Tetragonal Li4Cu2GeSb from first principles

Li4Cu2GeSb was modelled from Li2CuGe (F-43m) by making a 1 + 1 superlattice of Ge and Sb (001) planes.

How was it computed?
We optimised the atoms and lattice with plane-wave PBE in VASP, keeping the symmetry. For comparison we relaxed it with the machine-learned potential MACE-MPA-0.

Computing times, on virtual CPUs of a shared server
Method | k-points | One run
PBE (VASP) | 9×9×6 | not given
r2SCAN (GPAW) | 9×9×6 | 4.2 min on 4 CPUs
MACE-MPA-0 | n/a | under 1 s on 1 CPU
One run is the wall time to compute the 8-atom cell from scratch, at fixed geometry with those k-points, plus any analysis of its bands, orbitals and charges, which differs between methods.

The density of states is a broadened average over interpolated bands, and can be 20% or more from the value at the Fermi level itself.

Where are the atoms?
data_Li4Cu2GeSb
_symmetry_space_group_name_H-M 'P-4m2'
_symmetry_Int_Tables_number 115
_cell_length_a 4.323
_cell_length_b 4.323
_cell_length_c 6.23
_cell_angle_alpha 90
_cell_angle_beta 90
_cell_angle_gamma 90
loop_
_atom_site_label
_atom_site_fract_x
_atom_site_fract_y
_atom_site_fract_z
Li1 0 0.5 0.2706
Li2 0.5 0.5 0
Li3 0 0 0.5
Cu1 0.5 0 0.2721
Sb1 0 0 0
Ge1 0.5 0.5 0.5

What does the calculation predict?
Property | Method and value
Formation energy (eV/atom) | PBE gives −0.384, MACE-MPA-0 gives −0.379
Volume per atom (Å³) | PBE gives 14.55, MACE-MPA-0 gives 14.59
Bulk modulus (GPa) | MACE-MPA-0 gives 57
Density of states within 0.4 eV of E_F (states/eV per atom) | PBE gives 0.20

It has no band gap in PBE.

What is known of its stability?
At 0 K, MACE-MPA-0 finds no imaginary vibration in a supercell of 64 atoms.